K4Ga3BC4 (Imm2)

K4Ga3BC4 was modelled from NaBC (P63/mmc) by replacing Na by K, then replacing 75% of the B by Ga in an ordered pattern.

How was it computed?
The DFT code relaxed the cell in r2SCAN, with the DFT code's soft PAW datasets, plane waves to 500 eV, Gaussian smearing of 0.1 eV. A copy was also relaxed with the hybrid HSE06 and PBEsol.

Computing times, on virtual CPUs of a shared AMD EPYC server
Method | k-points | One run
r2SCAN | 10×10×10 | 3.3 min on 2 CPUs
PBEsol | 10×10×10 | 3.7 min on 1 CPU
HSE06 | 10×10×10 | 2.2 min on 16 CPUs
One run is the wall time to compute the 12-atom cell from scratch, at fixed geometry with those k-points, plus any analysis of its bands, orbitals and charges, which differs between methods.

A machine-learned potential finds that this structure, once disturbed, distorts and gains at least 67 meV per atom. The formation energy's elemental references include diamond-cubic C.

What does the calculation predict?
Band gap (eV): r2SCAN gives 0.19, HSE06 gives 0.54, PBEsol gives 0.00
Formation energy (eV/atom): r2SCAN gives 0.389, HSE06 gives 0.525, PBEsol gives 0.485
Volume per atom (Å³): r2SCAN gives 16.40, HSE06 gives 16.46, PBEsol gives 16.13
Harmonic-mean electron mass (m_e): HSE06 gives 0.291

The r2SCAN gap is so narrow that the bands may be crossed or inverted.

What is known of its stability?
At 0 K, r2SCAN finds it unstable, with imaginary vibration at the zone centre (down to 80i cm⁻¹), though PBEsol finds no imaginary vibration at the zone centre. In r2SCAN it is unstable against its elements.

Where are the atoms?
The crystal is orthorhombic (Imm2). Its primitive cell in extended XYZ format, in Å:
12
Lattice="1.6677 2.8886 0 4.9562 -2.8615 0 -1.6442 2.875 -10.3107" pbc="T T T"
Ga -0.005 1.929 -7.733
Ga 4.97 0.982 -2.64
Ga 1.658 0.968 -2.516
B 3.385 1.897 -7.733
C 4.963 -0.94 -2.87
C 3.318 1.936 -2.285
C -0.181 3.956 -7.733
C 1.813 0.879 -7.733
K 3.252 0.048 -10.197
K 1.726 2.855 -10.3
K 3.252 0.048 -5.269
K 1.726 2.855 -5.166